Relaxed structures: Hf3ZrO8

In Hf3ZrO8, every O atom was replaced by S or Se. Each began in the structure of Hf3ZrO8, and the atoms and the lattice relaxed within its symmetry.

Hf3ZrO8 (Pmmm), unstable to distortion according to a learned potential, relaxed in r2SCAN (VASP):
{"group": "Pmmm", "cell": {"a": 3.57, "b": 5.048, "c": 7.139}, "sites": [["Hf", "1c", 0, 0, 0.5], ["Hf", "2t", 0.5, 0.5, 0.2513], ["O", "2o", 0.5, 0.2529, 0], ["O", "2p", 0.5, 0.2496, 0.5], ["O", "4u", 0, 0.2512, 0.2522], ["Zr", "1a", 0, 0, 0]]}

Hf3ZrS8 (Pmmm), unstable to distortion according to a learned potential, relaxed in r2SCAN (VASP):
{"group": "Pmmm", "cell": {"a": 4.541, "b": 6.226, "c": 8.471}, "sites": [["Hf", "1c", 0, 0, 0.5], ["Hf", "2t", 0.5, 0.5, 0.2512], ["S", "2o", 0.5, 0.245, 0], ["S", "2p", 0.5, 0.2408, 0.5], ["S", "4u", 0, 0.2597, 0.2525], ["Zr", "1a", 0, 0, 0]]}

Hf3ZrS8 (Pmmm), unstable to distortion according to a learned potential, relaxed in PBEsol (VASP):
{"group": "Pmmm", "cell": {"a": 4.609, "b": 6.199, "c": 8.096}, "sites": [["Hf", "1c", 0, 0, 0.5], ["Hf", "2t", 0.5, 0.5, 0.2508], ["S", "2o", 0.5, 0.2356, 0], ["S", "2p", 0.5, 0.2319, 0.5], ["S", "4u", 0, 0.2687, 0.2524], ["Zr", "1a", 0, 0, 0]]}

Hf3ZrSe8 (Pmmm), unstable to distortion according to a learned potential, relaxed in PBEsol (VASP) (doubtful: it relaxed to a cell whose proportions differ from the given one's by over 8%):
{"group": "Pmmm", "cell": {"a": 4.898, "b": 6.588, "c": 8.319}, "sites": [["Hf", "1c", 0, 0, 0.5], ["Hf", "2t", 0.5, 0.5, 0.2504], ["Se", "2o", 0.5, 0.2313, 0], ["Se", "2p", 0.5, 0.228, 0.5], ["Se", "4u", 0, 0.2727, 0.2525], ["Zr", "1a", 0, 0, 0]]}
